Relaxed structures: Ag3Sb

A uniaxial stress strained Ag3Sb along [001]. Positive strain is tensile. The atoms and the rest of the lattice relaxed, so that the only stress is the imposed one.

Ag3Sb (Pmm2), relaxed in r2SCAN+rVV10 (VASP):
{"group": "Pmm2", "cell": {"a": 3.255, "b": 4.675, "c": 5.094}, "sites": [["Ag", "1b", 0, 0.5, 0.3529], ["Ag", "1c", 0.5, 0, 0.4961], ["Ag", "1d", 0.5, 0.5, 0.8288], ["Sb", "1a", 0, 0, 0.0022]]}

Ag3Sb (Pmm2), relaxed in optB88-vdW (CP2K):
{"group": "Pmm2", "cell": {"a": 3.339, "b": 4.811, "c": 5.182}, "sites": [["Ag", "1b", 0, 0.5, 0.358], ["Ag", "1c", 0.5, 0, 0.4941], ["Ag", "1d", 0.5, 0.5, 0.8283], ["Sb", "1a", 0, 0, 0.9996]]}

Ag3Sb (Pmm2), -2% uniaxial strain along [001], relaxed in r2SCAN (VASP):
{"group": "Pmm2", "cell": {"a": 3.332, "b": 4.703, "c": 5.017}, "sites": [["Ag", "1b", 0, 0.5, 0.3548], ["Ag", "1c", 0.5, 0, 0.4938], ["Ag", "1d", 0.5, 0.5, 0.8331], ["Sb", "1a", 0, 0, 0.9984]]}

Ag3Sb (Pmm2), -2% uniaxial strain along [001], relaxed in PBEsol (VASP):
{"group": "Pmm2", "cell": {"a": 3.258, "b": 4.692, "c": 4.925}, "sites": [["Ag", "1b", 0, 0.5, 0.3533], ["Ag", "1c", 0.5, 0, 0.4935], ["Ag", "1d", 0.5, 0.5, 0.8376], ["Sb", "1a", 0, 0, 0.9956]]}

Ag3Sb (Pmm2), -2% uniaxial strain along [001], relaxed in r2SCAN+rVV10 (VASP):
{"group": "Pmm2", "cell": {"a": 3.31, "b": 4.68, "c": 4.992}, "sites": [["Ag", "1b", 0, 0.5, 0.355], ["Ag", "1c", 0.5, 0, 0.4933], ["Ag", "1d", 0.5, 0.5, 0.8343], ["Sb", "1a", 0, 0, 0.9975]]}

Ag3Sb (Pmm2), -2% uniaxial strain along [001], relaxed in optB88-vdW (CP2K):
{"group": "Pmm2", "cell": {"a": 3.389, "b": 4.826, "c": 5.077}, "sites": [["Ag", "1b", 0, 0.5, 0.3597], ["Ag", "1c", 0.5, 0, 0.491], ["Ag", "1d", 0.5, 0.5, 0.8349], ["Sb", "1a", 0, 0, 0.9944]]}

Ag3Sb (Pmm2), -1% uniaxial strain along [001], relaxed in r2SCAN (VASP):
{"group": "Pmm2", "cell": {"a": 3.307, "b": 4.699, "c": 5.069}, "sites": [["Ag", "1b", 0, 0.5, 0.3541], ["Ag", "1c", 0.5, 0, 0.4949], ["Ag", "1d", 0.5, 0.5, 0.8304], ["Sb", "1a", 0, 0, 0.0006]]}

Ag3Sb (Pmm2), -1% uniaxial strain along [001], relaxed in PBEsol (VASP):
{"group": "Pmm2", "cell": {"a": 3.228, "b": 4.692, "c": 4.975}, "sites": [["Ag", "1b", 0, 0.5, 0.3517], ["Ag", "1c", 0.5, 0, 0.4954], ["Ag", "1d", 0.5, 0.5, 0.8347], ["Sb", "1a", 0, 0, 0.9982]]}

Ag3Sb (Pmm2), -1% uniaxial strain along [001], relaxed in r2SCAN+rVV10 (VASP):
{"group": "Pmm2", "cell": {"a": 3.281, "b": 4.679, "c": 5.043}, "sites": [["Ag", "1b", 0, 0.5, 0.3537], ["Ag", "1c", 0.5, 0, 0.4949], ["Ag", "1d", 0.5, 0.5, 0.8314], ["Sb", "1a", 0, 0, 0.0001]]}

Ag3Sb (Pmm2), -1% uniaxial strain along [001], relaxed in optB88-vdW (CP2K):
{"group": "Pmm2", "cell": {"a": 3.362, "b": 4.821, "c": 5.129}, "sites": [["Ag", "1b", 0, 0.5, 0.3585], ["Ag", "1c", 0.5, 0, 0.4929], ["Ag", "1d", 0.5, 0.5, 0.8312], ["Sb", "1a", 0, 0, 0.9974]]}

Ag3Sb (Pmm2), +1% uniaxial strain along [001], relaxed in r2SCAN (VASP):
{"group": "Pmm2", "cell": {"a": 3.262, "b": 4.684, "c": 5.171}, "sites": [["Ag", "1b", 0, 0.5, 0.3533], ["Ag", "1c", 0.5, 0, 0.4966], ["Ag", "1d", 0.5, 0.5, 0.8256], ["Sb", "1a", 0, 0, 0.0045]]}

Ag3Sb (Pmm2), +1% uniaxial strain along [001], relaxed in PBEsol (VASP):
{"group": "Pmm2", "cell": {"a": 3.184, "b": 4.675, "c": 5.076}, "sites": [["Ag", "1b", 0, 0.5, 0.3502], ["Ag", "1c", 0.5, 0, 0.4977], ["Ag", "1d", 0.5, 0.5, 0.83], ["Sb", "1a", 0, 0, 0.0021]]}

Ag3Sb (Pmm2), +1% uniaxial strain along [001], relaxed in r2SCAN+rVV10 (VASP):
{"group": "Pmm2", "cell": {"a": 3.233, "b": 4.668, "c": 5.145}, "sites": [["Ag", "1b", 0, 0.5, 0.3524], ["Ag", "1c", 0.5, 0, 0.497], ["Ag", "1d", 0.5, 0.5, 0.8263], ["Sb", "1a", 0, 0, 0.0042]]}

Ag3Sb (Pmm2), +1% uniaxial strain along [001], relaxed in optB88-vdW (CP2K):
{"group": "Pmm2", "cell": {"a": 3.32, "b": 4.801, "c": 5.232}, "sites": [["Ag", "1b", 0, 0.5, 0.3575], ["Ag", "1c", 0.5, 0, 0.4951], ["Ag", "1d", 0.5, 0.5, 0.8259], ["Sb", "1a", 0, 0, 0.0015]]}

Ag3Sb (Pmm2), +2% uniaxial strain along [001], relaxed in r2SCAN (VASP):
{"group": "Pmm2", "cell": {"a": 3.243, "b": 4.674, "c": 5.222}, "sites": [["Ag", "1b", 0, 0.5, 0.3532], ["Ag", "1c", 0.5, 0, 0.4971], ["Ag", "1d", 0.5, 0.5, 0.8232], ["Sb", "1a", 0, 0, 0.0064]]}

Ag3Sb (Pmm2), +2% uniaxial strain along [001], relaxed in PBEsol (VASP):
{"group": "Pmm2", "cell": {"a": 3.169, "b": 4.662, "c": 5.126}, "sites": [["Ag", "1b", 0, 0.5, 0.3499], ["Ag", "1c", 0.5, 0, 0.4984], ["Ag", "1d", 0.5, 0.5, 0.828], ["Sb", "1a", 0, 0, 0.0037]]}

Ag3Sb (Pmm2), +2% uniaxial strain along [001], relaxed in r2SCAN+rVV10 (VASP):
{"group": "Pmm2", "cell": {"a": 3.216, "b": 4.656, "c": 5.196}, "sites": [["Ag", "1b", 0, 0.5, 0.3525], ["Ag", "1c", 0.5, 0, 0.4975], ["Ag", "1d", 0.5, 0.5, 0.8241], ["Sb", "1a", 0, 0, 0.0059]]}

Ag3Sb (Pmm2), +2% uniaxial strain along [001], relaxed in optB88-vdW (CP2K):
{"group": "Pmm2", "cell": {"a": 3.302, "b": 4.788, "c": 5.284}, "sites": [["Ag", "1b", 0, 0.5, 0.3575], ["Ag", "1c", 0.5, 0, 0.4958], ["Ag", "1d", 0.5, 0.5, 0.8233], ["Sb", "1a", 0, 0, 0.0034]]}

Ag3Sb (Pmm2), +2% uniaxial strain along [001], other dimensions held, relaxed in r2SCAN (VASP):
{"group": "Pmm2", "cell": {"a": 3.284, "b": 4.692, "c": 5.222}, "sites": [["Ag", "1b", 0, 0.5, 0.3543], ["Ag", "1c", 0.5, 0, 0.4964], ["Ag", "1d", 0.5, 0.5, 0.8236], ["Sb", "1a", 0, 0, 0.0058]]}

Ag3Sb (Pmm2), +2% uniaxial strain along [001], other dimensions held, relaxed in PBEsol (VASP):
{"group": "Pmm2", "cell": {"a": 3.204, "b": 4.685, "c": 5.126}, "sites": [["Ag", "1b", 0, 0.5, 0.3508], ["Ag", "1c", 0.5, 0, 0.4978], ["Ag", "1d", 0.5, 0.5, 0.8284], ["Sb", "1a", 0, 0, 0.003]]}

Ag3Sb (Pmm2), +2% uniaxial strain along [001], other dimensions held, relaxed in r2SCAN+rVV10 (VASP):
{"group": "Pmm2", "cell": {"a": 3.256, "b": 4.675, "c": 5.196}, "sites": [["Ag", "1b", 0, 0.5, 0.3537], ["Ag", "1c", 0.5, 0, 0.4966], ["Ag", "1d", 0.5, 0.5, 0.8245], ["Sb", "1a", 0, 0, 0.0052]]}

Ag3Sb (Pmm2), +2% uniaxial strain along [001], other dimensions held, relaxed in optB88-vdW (CP2K):
{"group": "Pmm2", "cell": {"a": 3.34, "b": 4.811, "c": 5.284}, "sites": [["Ag", "1b", 0, 0.5, 0.3585], ["Ag", "1c", 0.5, 0, 0.4951], ["Ag", "1d", 0.5, 0.5, 0.8236], ["Sb", "1a", 0, 0, 0.0027]]}
